TaNbMoAs3 (P3m1)

TaNbMoAs3 was built from TaNbMoP3 (P3m1; itself made from MoP by substitution) by replacing P by As.

How was it computed?
The geometry is from PBEsol (420 eV cutoff) under symmetry constraints. Values from the machine-learned potential PET-MAD-S 1.6 follow a separate relaxation.

Computing times, on virtual CPUs of a shared Intel Xeon (Granite Rapids) server
Method | k-points | One run
PBEsol | 13×13×4 | 86 s on 1 CPU
r2SCAN | 13×13×4 | 1.7 min on 1 CPU
PET-MAD-S 1.6 | n/a | under 1 s on 1 CPU
One run is the wall time to compute the 6-atom cell from scratch, at fixed geometry with those k-points, plus any analysis of its bands, orbitals and charges, which differs between methods.

The plasma energy is the unscreened one, from the bands' slopes on the Fermi surface, which was sampled on a fine grid of its own, and not on the k-mesh. It is not the plasmon's energy, which is shifted by transitions between bands. Among metals that have been measured, Drude fits to optical data mostly come within 10% of such values for simple and noble metals. They are up to about 40% lower for transition metals and their compounds, and lower still for strongly correlated ones. The mean over directions is a root mean square. Spin-orbit coupling can matter with Ta: in tests on metals with 5d elements, it lowered the plasma energy by 5% typically and 17% at most. The resistivity is only the part that phonons cause in a perfect, ordered crystal, by the Boltzmann equation with harmonic phonons and no thermal expansion. In tests, half of 39 compounds measured 1.2 to 2 times PBEsol's, in part from their defects. A third measured more, carbides often several times as much, and a few somewhat less. Spin-orbit coupling is left out, and can matter with Ta: in tests with Ta, W, Re, Ir and Pt, leaving it out put the resistivity 4 to 36% low. The mean over directions is the inverse of the mean conductivity, and is near a polycrystal's value.

What does the calculation predict?
Formation energy (eV/atom): PBEsol gives −0.533, PET-MAD-S 1.6 gives −0.552
Volume per atom (Å³): PBEsol gives 16.63, PET-MAD-S 1.6 gives 17.01
Resistivity from phonons at 300 K (mean over directions), in μΩ cm: PBEsol gives 32.3
Drude plasma energy (mean over directions), in eV: PBEsol gives 3.25

It has no band gap in PBEsol, and the states at the Fermi level are mainly Mo d, Nb d and Ta d.

What is known of its stability?
At 0 K, PBEsol finds no imaginary vibration in a supercell of 108 atoms.

Where are the atoms?
Trigonal, P3m1 (No. 156), with a = 3.355 Å, c = 10.239 Å
As 1b (1/3, 2/3, 0.1723), 1b (1/3, 2/3, 0.4946), 1b (1/3, 2/3, 0.8332)
Nb 1a (0, 0, 0.6637)
Mo 1a (0, 0, 0.3333)
Ta 1a (0, 0, 0.0029)